Relaxed structures: ThNiSn

In ThNiSn, every Ni atom was replaced by Pd or Pt. Each began in the structure of ThNiSn, and the atoms and the lattice relaxed within its symmetry.

ThNiSn (F-43m), relaxed in r2SCAN (our DFT code):
{"group": "F-43m", "cell": {"a": 6.561}, "sites": [["Ni", "4a", 0, 0, 0], ["Sn", "4d", 0.25, 0.25, 0.75], ["Th", "4c", 0.25, 0.25, 0.25]]}

ThNiSn (F-43m), relaxed in PBEsol (our DFT code):
{"group": "F-43m", "cell": {"a": 6.498}, "sites": [["Ni", "4a", 0, 0, 0], ["Sn", "4d", 0.25, 0.25, 0.75], ["Th", "4c", 0.25, 0.25, 0.25]]}

ThNiSn (F-43m), relaxed in AM05 (VASP):
{"group": "F-43m", "cell": {"a": 6.494}, "sites": [["Ni", "4a", 0, 0, 0], ["Sn", "4d", 0.25, 0.25, 0.75], ["Th", "4c", 0.25, 0.25, 0.25]]}

ThNiSn (F-43m), relaxed in SCAN (VASP):
{"group": "F-43m", "cell": {"a": 6.53}, "sites": [["Ni", "4a", 0, 0, 0], ["Sn", "4d", 0.25, 0.25, 0.75], ["Th", "4c", 0.25, 0.25, 0.25]]}

ThPdSn (F-43m), relaxed in PBEsol (our DFT code):
{"group": "F-43m", "cell": {"a": 6.712}, "sites": [["Pd", "4a", 0, 0, 0], ["Sn", "4d", 0.25, 0.25, 0.75], ["Th", "4c", 0.25, 0.25, 0.25]]}

ThPdSn (F-43m), relaxed in AM05 (VASP):
{"group": "F-43m", "cell": {"a": 6.709}, "sites": [["Pd", "4a", 0, 0, 0], ["Sn", "4d", 0.25, 0.25, 0.75], ["Th", "4c", 0.25, 0.25, 0.25]]}

ThPdSn (F-43m), relaxed in SCAN (VASP):
{"group": "F-43m", "cell": {"a": 6.745}, "sites": [["Pd", "4a", 0, 0, 0], ["Sn", "4d", 0.25, 0.25, 0.75], ["Th", "4c", 0.25, 0.25, 0.25]]}

ThPtSn (F-43m), relaxed in AM05 (VASP):
{"group": "F-43m", "cell": {"a": 6.731}, "sites": [["Pt", "4a", 0, 0, 0], ["Sn", "4d", 0.25, 0.25, 0.75], ["Th", "4c", 0.25, 0.25, 0.25]]}

ThPtSn (F-43m), relaxed in SCAN (VASP):
{"group": "F-43m", "cell": {"a": 6.746}, "sites": [["Pt", "4a", 0, 0, 0], ["Sn", "4d", 0.25, 0.25, 0.75], ["Th", "4c", 0.25, 0.25, 0.25]]}

ThPdSn (F-43m), held on the lattice of ThNiSn, relaxed in r2SCAN (our DFT code):
{"group": "F-43m", "cell": {"a": 6.561}, "sites": [["Pd", "4a", 0, 0, 0], ["Sn", "4d", 0.25, 0.25, 0.75], ["Th", "4c", 0.25, 0.25, 0.25]]}

ThPdSn (F-43m), held on the lattice of ThNiSn, relaxed in PBEsol (our DFT code):
{"group": "F-43m", "cell": {"a": 6.498}, "sites": [["Pd", "4a", 0, 0, 0], ["Sn", "4d", 0.25, 0.25, 0.75], ["Th", "4c", 0.25, 0.25, 0.25]]}

ThPdSn (F-43m), held on the lattice of ThNiSn, relaxed in AM05 (VASP):
{"group": "F-43m", "cell": {"a": 6.494}, "sites": [["Pd", "4a", 0, 0, 0], ["Sn", "4d", 0.25, 0.25, 0.75], ["Th", "4c", 0.25, 0.25, 0.25]]}

ThPdSn (F-43m), held on the lattice of ThNiSn, relaxed in SCAN (VASP):
{"group": "F-43m", "cell": {"a": 6.53}, "sites": [["Pd", "4a", 0, 0, 0], ["Sn", "4d", 0.25, 0.25, 0.75], ["Th", "4c", 0.25, 0.25, 0.25]]}
